Relaxed structures: Hf5TiN6

In Hf5TiN6, one Hf atom in 20 (site 3 of 3) was replaced by Zr, Nb or Bi. All runs used one cell of 48 atoms, in which the atoms and the lattice relaxed.

Hf5TiN6 (P-6m2), relaxed in r2SCAN:
{"group": "P-6m2", "cell": {"a": 3.114, "c": 16.132}, "sites": [["Hf", "1c", "1/3", "2/3", 0], ["Hf", "2g", 0, 0, 0.1691], ["Hf", "2h", "1/3", "2/3", 0.3383], ["N", "2i", "2/3", "1/3", 0.0844], ["N", "2i", "2/3", "1/3", 0.2531], ["N", "2i", "2/3", "1/3", 0.4212], ["Ti", "1b", 0, 0, 0.5]]}

Hf5TiN6 (P-6m2), relaxed in PBEsol:
{"group": "P-6m2", "cell": {"a": 3.097, "c": 16.024}, "sites": [["Hf", "1e", "2/3", "1/3", 0], ["Hf", "2g", 0, 0, 0.1692], ["Hf", "2i", "2/3", "1/3", 0.3385], ["N", "2h", "1/3", "2/3", 0.0844], ["N", "2h", "1/3", "2/3", 0.2533], ["N", "2h", "1/3", "2/3", 0.4217], ["Ti", "1b", 0, 0, 0.5]]}

Hf5TiN6 (P-6m2), relaxed in HSE06:
{"group": "P-6m2", "cell": {"a": 3.112, "c": 16.067}, "sites": [["Hf", "1c", "1/3", "2/3", 0], ["Hf", "2g", 0, 0, 0.1692], ["Hf", "2h", "1/3", "2/3", 0.3385], ["N", "2i", "2/3", "1/3", 0.0844], ["N", "2i", "2/3", "1/3", 0.2534], ["N", "2i", "2/3", "1/3", 0.4217], ["Ti", "1b", 0, 0, 0.5]]}

Zr substituting for Hf (site 3 of 3) in Hf5TiN6 (P-6m2), 1 in 20, relaxed in r2SCAN:
{"group": "P3m1", "cell": {"a": 6.231, "c": 16.144}, "sites": [["Hf", "1a", 0, 0, 0.6619], ["Hf", "1a", 0, 0, 0.9998], ["Hf", "1b", "1/3", "2/3", 0.1687], ["Hf", "1b", "1/3", "2/3", 0.8308], ["Hf", "3d", 0, 0.5, 0.6618], ["Hf", "3d", 0, 0.5, 0.3383], ["Hf", "3d", 0.3331, 0.1666, 0.1691], ["Hf", "3d", 0.3333, 0.1667, 0.8309], ["Hf", "3d", 0.5, 0.0001, 0], ["N", "1c", "2/3", "1/3", 0.0843], ["N", "1c", "2/3", "1/3", 0.253], ["N", "1c", "2/3", "1/3", 0.4212], ["N", "1c", "2/3", "1/3", 0.5788], ["N", "1c", "2/3", "1/3", 0.7469], ["N", "1c", "2/3", "1/3", 0.9156], ["N", "3d", 0.1665, 0.333, 0.0841], ["N", "3d", 0.1665, 0.3331, 0.5791], ["N", "3d", 0.1667, 0.3333, 0.7469], ["N", "3d", 0.1667, 0.3334, 0.9156], ["N", "3d", 0.1682, 0.3365, 0.2526], ["N", "3d", 0.1686, 0.3373, 0.4218], ["Ti", "1b", "1/3", "2/3", 0.5001], ["Ti", "3d", 0.3334, 0.1667, 0.5002], ["Zr", "1a", 0, 0, 0.3383]]}

Zr substituting for Hf (site 3 of 3) in Hf5TiN6 (P-6m2), 1 in 20, relaxed in PBEsol:
{"group": "P3m1", "cell": {"a": 6.197, "c": 16.029}, "sites": [["Hf", "1a", 0, 0, 0.6616], ["Hf", "1a", 0, 0, 0.9998], ["Hf", "1b", "1/3", "2/3", 0.1688], ["Hf", "1b", "1/3", "2/3", 0.8308], ["Hf", "3d", 0, 0.5, 0.6615], ["Hf", "3d", 0.0002, 0.5001, 0.3385], ["Hf", "3d", 0.3332, 0.1666, 0.1692], ["Hf", "3d", 0.3334, 0.1667, 0.8308], ["Hf", "3d", 0.5, 0, 0], ["N", "1c", "2/3", "1/3", 0.0844], ["N", "1c", "2/3", "1/3", 0.2532], ["N", "1c", "2/3", "1/3", 0.4217], ["N", "1c", "2/3", "1/3", 0.5783], ["N", "1c", "2/3", "1/3", 0.7467], ["N", "1c", "2/3", "1/3", 0.9155], ["N", "3d", 0.1665, 0.333, 0.0842], ["N", "3d", 0.1665, 0.3331, 0.5785], ["N", "3d", 0.1667, 0.3333, 0.7467], ["N", "3d", 0.1667, 0.3334, 0.9155], ["N", "3d", 0.1679, 0.3359, 0.2528], ["N", "3d", 0.1683, 0.3365, 0.4223], ["Ti", "1b", "1/3", "2/3", 0.5002], ["Ti", "3d", 0.3334, 0.1667, 0.5001], ["Zr", "1a", 0, 0, 0.3385]]}

Zr substituting for Hf (site 3 of 3) in Hf5TiN6 (P-6m2), 1 in 20, relaxed in HSE06:
{"group": "P3m1", "cell": {"a": 6.227, "c": 16.072}, "sites": [["Hf", "1a", 0, 0, 0.6616], ["Hf", "1a", 0, 0, 0.9998], ["Hf", "1b", "1/3", "2/3", 0.1689], ["Hf", "1b", "1/3", "2/3", 0.8308], ["Hf", "3d", 0.3331, 0.1666, 0.1692], ["Hf", "3d", 0.3333, 0.1667, 0.8308], ["Hf", "3d", 0.5, 0, 0.3385], ["Hf", "3d", 0.5, 0.0001, 0.6615], ["Hf", "3d", 0.5001, 0.0001, 0], ["N", "1c", "2/3", "1/3", 0.0844], ["N", "1c", "2/3", "1/3", 0.2533], ["N", "1c", "2/3", "1/3", 0.4217], ["N", "1c", "2/3", "1/3", 0.5782], ["N", "1c", "2/3", "1/3", 0.7466], ["N", "1c", "2/3", "1/3", 0.9155], ["N", "3d", 0.1665, 0.3331, 0.0843], ["N", "3d", 0.1666, 0.3332, 0.5785], ["N", "3d", 0.1667, 0.3333, 0.7467], ["N", "3d", 0.1667, 0.3334, 0.9155], ["N", "3d", 0.1679, 0.3359, 0.253], ["N", "3d", 0.1682, 0.3365, 0.4222], ["Ti", "1b", "1/3", "2/3", 0.5], ["Ti", "3d", 0.3334, 0.1667, 0.5001], ["Zr", "1a", 0, 0, 0.3385]]}

Nb substituting for Hf (site 3 of 3) in Hf5TiN6 (P-6m2), 1 in 20, relaxed in r2SCAN:
{"group": "P3m1", "cell": {"a": 6.215, "c": 16.135}, "sites": [["Hf", "1a", 0, 0, 0.6617], ["Hf", "1a", 0, 0, 0.9998], ["Hf", "1b", "1/3", "2/3", 0.1692], ["Hf", "1b", "1/3", "2/3", 0.8308], ["Hf", "3d", 0.3332, 0.1666, 0.1692], ["Hf", "3d", 0.3336, 0.1668, 0.8309], ["Hf", "3d", 0.5002, 0.0004, 0.0002], ["Hf", "3d", 0.5002, 0.0004, 0.6614], ["Hf", "3d", 0.5006, 0.0013, 0.3385], ["N", "1c", "2/3", "1/3", 0.0848], ["N", "1c", "2/3", "1/3", 0.2531], ["N", "1c", "2/3", "1/3", 0.421], ["N", "1c", "2/3", "1/3", 0.5782], ["N", "1c", "2/3", "1/3", 0.7468], ["N", "1c", "2/3", "1/3", 0.9156], ["N", "3d", 0.1654, 0.3309, 0.4209], ["N", "3d", 0.1666, 0.3331, 0.7468], ["N", "3d", 0.1666, 0.3332, 0.2533], ["N", "3d", 0.1667, 0.3334, 0.9158], ["N", "3d", 0.1669, 0.3338, 0.0846], ["N", "3d", 0.1671, 0.3342, 0.5786], ["Nb", "1a", 0, 0, 0.3373], ["Ti", "1b", "1/3", "2/3", 0.5001], ["Ti", "3d", 0.3324, 0.1662, 0.5003]]}

Nb substituting for Hf (site 3 of 3) in Hf5TiN6 (P-6m2), 1 in 20, relaxed in PBEsol:
{"group": "P3m1", "cell": {"a": 6.183, "c": 16.02}, "sites": [["Hf", "1a", 0, 0, 0.6614], ["Hf", "1a", 0, 0, 0.9999], ["Hf", "1b", "1/3", "2/3", 0.1696], ["Hf", "1b", "1/3", "2/3", 0.8308], ["Hf", "3d", 0.3332, 0.1666, 0.1694], ["Hf", "3d", 0.3336, 0.1668, 0.8308], ["Hf", "3d", 0.5001, 0.0002, 0.0002], ["Hf", "3d", 0.5001, 0.0002, 0.6612], ["Hf", "3d", 0.5005, 0.001, 0.3387], ["N", "1c", "2/3", "1/3", 0.0848], ["N", "1c", "2/3", "1/3", 0.2534], ["N", "1c", "2/3", "1/3", 0.4215], ["N", "1c", "2/3", "1/3", 0.5777], ["N", "1c", "2/3", "1/3", 0.7466], ["N", "1c", "2/3", "1/3", 0.9156], ["N", "3d", 0.1648, 0.3296, 0.4211], ["N", "3d", 0.1659, 0.3319, 0.2539], ["N", "3d", 0.1666, 0.3331, 0.7466], ["N", "3d", 0.1666, 0.3332, 0.9157], ["N", "3d", 0.167, 0.3339, 0.0847], ["N", "3d", 0.1671, 0.3341, 0.578], ["Nb", "1a", 0, 0, 0.3376], ["Ti", "1b", "1/3", "2/3", 0.5], ["Ti", "3d", 0.3325, 0.1663, 0.5002]]}

Nb substituting for Hf (site 3 of 3) in Hf5TiN6 (P-6m2), 1 in 20, relaxed in HSE06:
{"group": "P3m1", "cell": {"a": 6.211, "c": 16.06}, "sites": [["Hf", "1a", 0, 0, 0.6612], ["Hf", "1a", 0, 0, 0.9998], ["Hf", "1b", "1/3", "2/3", 0.1695], ["Hf", "1b", "1/3", "2/3", 0.8307], ["Hf", "3d", 0.3332, 0.1666, 0.1695], ["Hf", "3d", 0.3336, 0.1668, 0.8309], ["Hf", "3d", 0.5003, 0.0005, 0.0003], ["Hf", "3d", 0.5003, 0.0007, 0.661], ["Hf", "3d", 0.5007, 0.0015, 0.3388], ["N", "1c", "2/3", "1/3", 0.0849], ["N", "1c", "2/3", "1/3", 0.2532], ["N", "1c", "2/3", "1/3", 0.4215], ["N", "1c", "2/3", "1/3", 0.5776], ["N", "1c", "2/3", "1/3", 0.7465], ["N", "1c", "2/3", "1/3", 0.9156], ["N", "3d", 0.1648, 0.3297, 0.4212], ["N", "3d", 0.1665, 0.333, 0.2537], ["N", "3d", 0.1665, 0.3331, 0.7464], ["N", "3d", 0.1668, 0.3336, 0.9158], ["N", "3d", 0.1669, 0.3337, 0.0848], ["N", "3d", 0.1673, 0.3347, 0.5781], ["Nb", "1a", 0, 0, 0.3371], ["Ti", "1b", "1/3", "2/3", 0.5], ["Ti", "3d", 0.332, 0.166, 0.5003]]}

Bi substituting for Hf (site 3 of 3) in Hf5TiN6 (P-6m2), 1 in 20, relaxed in r2SCAN:
{"group": "P3m1", "cell": {"a": 6.26, "c": 16.239}, "sites": [["Bi", "1a", 0, 0, 0.341], ["Hf", "1a", 0, 0, 0.6632], ["Hf", "1a", 0, 0, 0.9989], ["Hf", "1b", "1/3", "2/3", 0.1637], ["Hf", "1b", "1/3", "2/3", 0.8309], ["Hf", "3d", 0.0015, 0.5008, 0.3381], ["Hf", "3d", 0.3315, 0.1658, 0.1666], ["Hf", "3d", 0.3325, 0.1663, 0.8308], ["Hf", "3d", 0.5004, 0.0008, 0.6627], ["Hf", "3d", 0.5006, 0.0011, 0.9991], ["N", "1c", "2/3", "1/3", 0.0831], ["N", "1c", "2/3", "1/3", 0.2523], ["N", "1c", "2/3", "1/3", 0.4217], ["N", "1c", "2/3", "1/3", 0.5802], ["N", "1c", "2/3", "1/3", 0.7477], ["N", "1c", "2/3", "1/3", 0.915], ["N", "3d", 0.1659, 0.3318, 0.5815], ["N", "3d", 0.1661, 0.3321, 0.0816], ["N", "3d", 0.1671, 0.3342, 0.9149], ["N", "3d", 0.1672, 0.3345, 0.7476], ["N", "3d", 0.1774, 0.3548, 0.247], ["N", "3d", 0.1814, 0.3628, 0.4267], ["Ti", "1b", "1/3", "2/3", 0.5035], ["Ti", "3d", 0.3328, 0.1664, 0.503]]}

Bi substituting for Hf (site 3 of 3) in Hf5TiN6 (P-6m2), 1 in 20, relaxed in PBEsol:
{"group": "P3m1", "cell": {"a": 6.226, "c": 16.127}, "sites": [["Bi", "1a", 0, 0, 0.341], ["Hf", "1a", 0, 0, 0.6627], ["Hf", "1a", 0, 0, 0.999], ["Hf", "1b", "1/3", "2/3", 0.1634], ["Hf", "1b", "1/3", "2/3", 0.8308], ["Hf", "3d", 0.0026, 0.5013, 0.3382], ["Hf", "3d", 0.3326, 0.1663, 0.1668], ["Hf", "3d", 0.3329, 0.1665, 0.8307], ["Hf", "3d", 0.5002, 0.0004, 0.6625], ["Hf", "3d", 0.5004, 0.0007, 0.9991], ["N", "1c", "2/3", "1/3", 0.0831], ["N", "1c", "2/3", "1/3", 0.2526], ["N", "1c", "2/3", "1/3", 0.4221], ["N", "1c", "2/3", "1/3", 0.5796], ["N", "1c", "2/3", "1/3", 0.7474], ["N", "1c", "2/3", "1/3", 0.915], ["N", "3d", 0.1657, 0.3314, 0.5809], ["N", "3d", 0.1657, 0.3315, 0.0818], ["N", "3d", 0.1669, 0.3338, 0.9148], ["N", "3d", 0.167, 0.3339, 0.7474], ["N", "3d", 0.1768, 0.3536, 0.2473], ["N", "3d", 0.1804, 0.3607, 0.4272], ["Ti", "1b", "1/3", "2/3", 0.5044], ["Ti", "3d", 0.3342, 0.1671, 0.5028]]}

Bi substituting for Hf (site 3 of 3) in Hf5TiN6 (P-6m2), 1 in 20, relaxed in HSE06:
{"group": "P3m1", "cell": {"a": 6.257, "c": 16.166}, "sites": [["Bi", "1a", 0, 0, 0.3409], ["Hf", "1a", 0, 0, 0.6635], ["Hf", "1a", 0, 0, 0.9992], ["Hf", "1b", "1/3", "2/3", 0.1639], ["Hf", "1b", "1/3", "2/3", 0.8306], ["Hf", "3d", 0.0005, 0.5002, 0.3385], ["Hf", "3d", 0.3312, 0.1656, 0.1667], ["Hf", "3d", 0.3323, 0.1661, 0.8306], ["Hf", "3d", 0.5007, 0.0013, 0.6623], ["Hf", "3d", 0.5008, 0.0015, 0.9993], ["N", "1c", "2/3", "1/3", 0.0834], ["N", "1c", "2/3", "1/3", 0.2526], ["N", "1c", "2/3", "1/3", 0.4223], ["N", "1c", "2/3", "1/3", 0.5796], ["N", "1c", "2/3", "1/3", 0.7476], ["N", "1c", "2/3", "1/3", 0.9149], ["N", "3d", 0.1659, 0.3318, 0.5809], ["N", "3d", 0.1664, 0.3327, 0.0817], ["N", "3d", 0.1672, 0.3344, 0.915], ["N", "3d", 0.1676, 0.3351, 0.7473], ["N", "3d", 0.1774, 0.3548, 0.2475], ["N", "3d", 0.1818, 0.3635, 0.4271], ["Ti", "1b", "1/3", "2/3", 0.5028], ["Ti", "3d", 0.3312, 0.1656, 0.5028]]}
